Relaxed structures: LuVO4

The amount of Se in LuVO4 was varied, by putting it in place of one O atom in cells of 48, 24 and 12 atoms. In each cell the atoms and the lattice relaxed.

Se substituting for O in LuVO4 (I41/a), 3.12% Se, relaxed in HSE06:
48
Lattice="7.1036 -0.0626 -0.1016 0.01 0.1668 7.0469 3.6417 -11.4923 -3.8344" pbc="T T T"
Lu 9.836 -10.06 -2.887
V 6.295 -9.969 -2.862
O 4.867 -9.093 -2.529
O 9.496 -8.145 -1.574
O 6.653 -10.823 -1.458
O 3.18 -5.287 -1.451
Lu 4.516 -7.159 -1.151
V 8.078 -7.248 -1.212
O 5.985 -5.345 -0.871
O 6.638 -8.09 -0.805
O 9.443 -10.936 -0.746
O 2.931 -2.263 -0.483
O 4.153 -9.063 0.249
O 8.477 -6.324 0.159
O 7.757 -3.465 0.285
V 6.298 -4.389 0.526
V 9.825 -9.955 0.604
Lu 6.245 -9.904 0.606
Lu 2.736 -4.386 0.599
O 4.763 -0.478 0.686
O 4.136 -6.32 0.944
O 8.406 -9.055 0.951
O 4.862 -3.648 1.005
O 0.469 -0.327 1.352
O 6.712 -5.323 1.928
O 10.214 -10.772 2.05
O 5.935 -8.06 2.008
O 2.327 -2.042 2.246
Lu 8.095 -7.155 2.288
V 4.52 -7.155 2.369
O 2.348 -5.225 2.654
V 0.896 -1.301 2.734
O 6.021 -10.815 2.79
O 3.093 -7.996 2.789
O 6.619 -2.365 2.779
Lu 4.447 -1.319 2.821
O 4.08 -3.417 3.67
O 7.744 -8.981 3.761
O 4.892 -6.197 3.754
Lu 6.342 -4.449 3.934
V 2.727 -4.343 4.108
O 1.187 -0.454 4.202
O 7.732 -6.233 4.388
O 1.361 -3.475 4.494
O 3.845 -0.237 4.748
Se 5.812 -2.231 5.497
V 4.157 -0.975 6.276
Lu 0.975 -1.066 6.436

Se substituting for O in LuVO4 (I41/a), 3.12% Se, relaxed in PBEsol:
48
Lattice="7.1145 -0.0237 -0.0682 0.0428 0.0668 7.0262 3.572 -11.1215 -3.6515" pbc="T T T"
V 6.266 -9.655 -2.739
Lu 9.81 -9.733 -2.746
O 4.808 -8.803 -2.413
O 9.488 -7.881 -1.418
O 6.596 -10.553 -1.342
O 3.11 -5.076 -1.271
V 8.045 -6.995 -1.047
Lu 4.461 -6.926 -0.996
O 6.583 -7.852 -0.675
O 5.919 -5.154 -0.696
O 9.44 -10.649 -0.638
O 2.937 -2.212 -0.423
O 4.145 -8.782 0.365
O 8.456 -6.101 0.351
O 7.758 -3.318 0.406
Lu 6.225 -9.651 0.701
V 9.821 -9.675 0.732
V 6.245 -4.163 0.68
O 4.782 -0.365 0.667
Lu 2.7 -4.186 0.817
O 8.362 -8.806 1.089
O 4.098 -6.084 1.093
O 4.789 -3.392 1.235
O 0.521 -0.423 1.231
O 5.936 -7.866 2.134
O 6.673 -5.15 2.066
O 10.227 -10.516 2.177
O 2.372 -2.185 2.236
Lu 8.073 -6.954 2.438
V 4.495 -6.974 2.501
V 0.922 -1.361 2.649
Lu 4.494 -1.401 2.69
O 6.053 -10.598 2.846
O 2.288 -5.082 2.827
O 3.048 -7.827 2.899
O 6.624 -2.344 2.856
O 4.111 -3.342 3.831
O 7.75 -8.728 3.899
O 4.874 -6.045 3.916
Lu 6.337 -4.337 4.068
O 1.232 -0.451 4.088
V 2.7 -4.194 4.283
O 7.731 -6.033 4.539
O 3.891 -0.365 4.605
O 1.334 -3.252 4.685
Se 5.809 -2.276 5.683
Lu 1.039 -1.221 6.233
V 4.121 -0.945 6.244

Se substituting for O in LuVO4 (I41/a), 3.12% Se, relaxed in r2SCAN:
48
Lattice="7.135 -0.0263 -0.0687 0.0426 0.0685 7.0528 3.5862 -11.1907 -3.6676" pbc="T T T"
Lu 9.838 -9.793 -2.758
V 6.285 -9.717 -2.749
O 4.829 -8.863 -2.424
O 9.511 -7.926 -1.423
O 6.617 -10.608 -1.349
O 3.124 -5.105 -1.283
V 8.069 -7.038 -1.051
Lu 4.477 -6.969 -1
O 6.611 -7.897 -0.677
O 5.944 -5.191 -0.689
O 9.468 -10.709 -0.638
O 2.943 -2.218 -0.436
O 8.48 -6.148 0.348
O 4.153 -8.844 0.364
O 7.78 -3.356 0.411
Lu 6.246 -9.708 0.705
V 9.85 -9.736 0.733
V 6.27 -4.201 0.687
O 4.789 -0.377 0.662
Lu 2.712 -4.216 0.812
O 8.396 -8.863 1.091
O 4.113 -6.131 1.099
O 4.813 -3.424 1.231
O 0.521 -0.424 1.243
O 5.947 -7.909 2.141
O 6.691 -5.182 2.077
O 10.258 -10.567 2.182
O 2.374 -2.183 2.24
Lu 8.1 -6.999 2.446
V 4.51 -7.014 2.511
V 0.925 -1.363 2.659
Lu 4.505 -1.409 2.703
O 2.301 -5.112 2.835
O 6.068 -10.656 2.864
O 3.064 -7.866 2.911
O 6.652 -2.354 2.854
O 4.112 -3.364 3.836
O 7.768 -8.789 3.912
O 4.891 -6.085 3.928
Lu 6.358 -4.368 4.087
O 1.234 -0.461 4.104
V 2.712 -4.227 4.292
O 7.754 -6.079 4.558
O 3.905 -0.361 4.637
O 1.344 -3.293 4.688
Se 5.835 -2.284 5.696
Lu 1.04 -1.213 6.265
V 4.143 -0.963 6.264

Se substituting for O in LuVO4 (I41/a), 3.12% Se, relaxed in r2SCAN+D3(BJ):
48
Lattice="7.119 -0.0244 -0.0679 0.0432 0.0637 7.0325 3.5753 -11.1308 -3.6498" pbc="T T T"
V 6.269 -9.664 -2.736
Lu 9.816 -9.74 -2.745
O 4.812 -8.814 -2.413
O 9.49 -7.886 -1.411
O 6.597 -10.561 -1.341
O 3.111 -5.076 -1.272
V 8.049 -7 -1.042
Lu 4.465 -6.932 -0.992
O 6.591 -7.859 -0.673
O 5.93 -5.164 -0.684
O 9.448 -10.658 -0.634
O 2.939 -2.212 -0.431
O 4.144 -8.793 0.371
O 8.459 -6.111 0.355
O 7.764 -3.333 0.415
Lu 6.229 -9.66 0.707
V 9.827 -9.686 0.736
V 6.253 -4.172 0.689
O 4.78 -0.368 0.661
Lu 2.705 -4.19 0.82
O 8.37 -8.818 1.092
O 4.103 -6.093 1.102
O 4.797 -3.397 1.238
O 0.525 -0.426 1.232
O 5.936 -7.873 2.144
O 6.671 -5.158 2.075
O 10.234 -10.519 2.181
O 2.372 -2.186 2.235
Lu 8.078 -6.963 2.446
V 4.498 -6.98 2.509
V 0.925 -1.363 2.647
Lu 4.498 -1.407 2.687
O 2.292 -5.086 2.836
O 6.635 -2.347 2.845
O 6.056 -10.606 2.856
O 3.052 -7.831 2.904
O 4.108 -3.349 3.834
O 7.752 -8.741 3.91
O 4.876 -6.053 3.924
Lu 6.341 -4.343 4.08
O 1.231 -0.454 4.087
V 2.703 -4.199 4.289
O 7.738 -6.042 4.551
O 3.898 -0.367 4.615
O 1.338 -3.259 4.686
Se 5.82 -2.277 5.69
Lu 1.04 -1.222 6.233
V 4.129 -0.956 6.245

Se substituting for O in LuVO4 (I41/a), 3.12% Se, relaxed in r2SCANh+SOC:
48
Lattice="7.1181 -0.0295 -0.0722 0.039 0.0771 7.0361 3.5844 -11.2068 -3.6739" pbc="T T T"
Lu 9.819 -9.807 -2.763
V 6.274 -9.731 -2.753
O 4.827 -8.878 -2.426
O 6.609 -10.615 -1.36
O 9.486 -7.936 -1.434
O 3.123 -5.115 -1.298
V 8.054 -7.051 -1.063
Lu 4.472 -6.979 -1.01
O 6.605 -7.906 -0.686
O 5.936 -5.197 -0.698
O 9.446 -10.718 -0.644
O 2.941 -2.216 -0.441
O 8.463 -6.16 0.326
O 4.14 -8.856 0.352
O 7.76 -3.366 0.397
Lu 6.232 -9.716 0.695
V 9.828 -9.747 0.719
V 6.262 -4.213 0.672
O 4.777 -0.388 0.657
Lu 2.71 -4.226 0.793
O 8.385 -8.874 1.076
O 4.106 -6.143 1.089
O 4.814 -3.441 1.207
O 0.515 -0.417 1.253
O 5.929 -7.913 2.124
O 6.678 -5.188 2.055
O 10.235 -10.572 2.161
O 2.362 -2.166 2.232
Lu 8.083 -7.007 2.427
V 4.501 -7.019 2.493
V 0.922 -1.357 2.658
Lu 4.493 -1.402 2.707
O 2.297 -5.115 2.817
O 6.643 -2.353 2.835
O 6.049 -10.658 2.854
O 3.065 -7.868 2.895
O 4.093 -3.367 3.811
O 7.745 -8.801 3.888
O 4.881 -6.091 3.901
Lu 6.344 -4.373 4.065
O 1.227 -0.462 4.098
V 2.706 -4.233 4.267
O 7.734 -6.089 4.537
O 3.891 -0.349 4.642
O 1.346 -3.308 4.662
Se 5.822 -2.273 5.658
V 4.137 -0.966 6.249
Lu 1.032 -1.198 6.265

Se substituting for O in LuVO4 (I41/a), 6.25% Se, relaxed in r2SCAN+D3(BJ):
24
Lattice="0.0568 -5.5316 3.4618 0.0081 -5.634 -3.622 7.243 -0.0429 -0.0633" pbc="T T T"
O 4.854 -6.028 -3.011
V 2.75 -4.253 -2.73
O 0.596 -6.105 -2.444
O 2.424 -7.864 -1.41
O 3.149 -5.044 -1.269
Se 5.873 -2.401 -1.296
V 0.971 -7.032 -0.992
Lu 4.586 -7.037 -0.958
O 6.781 -7.993 -0.762
O 6.046 -5.246 -0.579
O 2.987 -2.264 -0.483
O 4.175 -8.901 0.278
O 1.33 -6.141 0.428
O 0.67 -3.326 0.432
Lu 6.51 -9.977 0.534
V 6.374 -4.168 0.72
Lu 2.732 -4.167 0.788
O 1.388 -8.892 1.044
O 3.991 -6.057 0.996
O 4.882 -3.428 1.282
O 6.871 -5.075 2.144
Lu 1.082 -6.881 2.574
V 4.186 -6.597 2.625
O 2.542 -5.154 2.871

Se substituting for O in LuVO4 (I41/a), 6.25% Se, relaxed in r2SCANh+SOC:
24
Lattice="0.0562 -5.5564 3.4626 0.0103 -5.6596 -3.6234 7.2505 -0.044 -0.0662" pbc="T T T"
O 4.86 -6.06 -3.024
V 2.754 -4.277 -2.733
O 0.59 -6.138 -2.44
O 2.418 -7.889 -1.419
O 3.158 -5.059 -1.273
Se 5.882 -2.41 -1.311
V 0.973 -7.064 -0.995
Lu 4.591 -7.066 -0.951
O 6.803 -8.026 -0.767
O 6.048 -5.266 -0.568
O 2.995 -2.262 -0.482
O 4.158 -8.938 0.272
O 1.332 -6.181 0.422
O 0.665 -3.353 0.428
Lu 6.523 -10.028 0.53
V 6.384 -4.191 0.719
Lu 2.738 -4.183 0.789
O 1.398 -8.95 1.042
O 3.992 -6.081 1.011
O 4.902 -3.447 1.276
O 6.878 -5.092 2.138
Lu 1.083 -6.905 2.577
V 4.196 -6.636 2.623
O 2.539 -5.175 2.878

Se substituting for O in LuVO4 (I41/a), 12.5% Se, relaxed in r2SCAN+D3(BJ):
12
Lattice="-3.6984 0.2462 3.6488 -3.6495 -0.1419 -3.4922 3.7546 -5.9568 -0.3721" pbc="T T T"
Lu -0.865 -4.704 -3.062
O -3.33 -0.483 -2.315
Se -1.269 -2.384 -1.485
O -1.03 -5.559 -0.754
V -3.047 -1.197 -0.742
O -4.258 -2.376 -0.591
O 0.66 -3.551 0.192
V -0.79 -4.428 0.619
O -2.42 -0.465 0.71
O -2.255 -3.704 0.99
O -0.338 -5.165 2.117
Lu -2.616 -1.099 3.029

Se substituting for O in LuVO4 (I41/a), 12.5% Se, relaxed in r2SCANh+SOC:
12
Lattice="-3.7092 0.254 3.668 -3.6391 -0.1433 -3.4895 3.7601 -6.0109 -0.3888" pbc="T T T"
Lu -0.857 -4.75 -3.073
O -3.331 -0.476 -2.289
Se -1.265 -2.39 -1.506
O -1.043 -5.599 -0.752
V -3.037 -1.215 -0.738
O -4.252 -2.374 -0.574
O 0.652 -3.601 0.182
V -0.777 -4.487 0.62
O -2.429 -0.47 0.703
O -2.224 -3.747 0.971
O -0.336 -5.206 2.127
Lu -2.63 -1.085 3.068
